Relaxed structures: YSc4N5

One point defect at a time was put into YSc4N5: N vacancy (site 1 of 3); N vacancy (site 2 of 3). The perfect cell has 30 atoms. Its lattice was held, and the atoms relaxed.

A neutral N vacancy (site 1 of 3) in YSc4N5 (Immm), 30-atom cell, relaxed in PBE (Quantum ESPRESSO):
29
Lattice="3.2429 4.6116 0 -6.4859 4.6116 0 -1.6215 -2.3058 8.1281" pbc="T T T"
Y -1.626 2.29 0.017
Y 1.626 2.322 0.017
N -4.881 4.61 0.029
N -1.605 4.613 0.029
N 1.621 4.612 0.033
Sc -6.418 4.597 1.591
Sc -0.068 4.627 1.591
N -3.24 2.292 1.74
Sc -3.243 4.612 1.667
N -3.246 6.931 1.74
N 0 2.306 1.751
N -4.872 4.624 3.247
N -1.614 4.599 3.247
Sc -4.864 2.306 3.276
Sc -1.609 2.421 3.281
Sc -4.876 6.802 3.281
N -3.239 2.297 4.887
N 0 2.306 4.877
Sc -6.425 4.593 4.911
Sc -3.243 4.612 4.859
Sc -0.061 4.63 4.911
N -3.247 6.926 4.887
N -1.621 0 6.365
Sc -4.864 2.306 6.45
Sc -1.623 2.279 6.428
Sc 1.623 2.332 6.428
N -4.871 4.598 6.384
N -1.615 4.625 6.384
Y -3.243 4.612 8.116

A neutral N vacancy (site 2 of 3) in YSc4N5 (Immm), 30-atom cell, relaxed in PBE (Quantum ESPRESSO):
29
Lattice="3.2429 4.6116 0 -6.4859 4.6116 0 -1.6215 -2.3058 8.1281" pbc="T T T"
Y -1.621 6.917 0.018
Y -1.639 2.318 0.052
Y -4.847 6.905 0.052
Sc 0.003 0.01 1.66
N -3.23 2.314 1.725
N 0 2.306 1.732
Sc -3.243 4.612 1.684
Sc -0.003 4.602 1.66
N -3.256 6.909 1.725
N -1.621 0 3.27
Sc -4.864 2.306 3.275
Sc -1.623 2.279 3.299
Sc 1.623 2.333 3.299
N -4.872 4.6 3.258
N -1.614 4.623 3.258
Sc -6.423 4.594 4.779
Sc -3.243 4.612 4.833
Sc -0.063 4.629 4.779
N -3.238 2.293 4.888
N 0 2.306 4.899
N -3.248 6.93 4.888
N -4.88 4.623 6.391
N -1.606 4.6 6.391
Sc -4.864 2.306 6.451
Sc -1.608 2.429 6.455
Sc -4.878 6.794 6.455
N -6.499 2.308 8.123
N -3.23 2.304 8.123
N 0 2.306 8.107
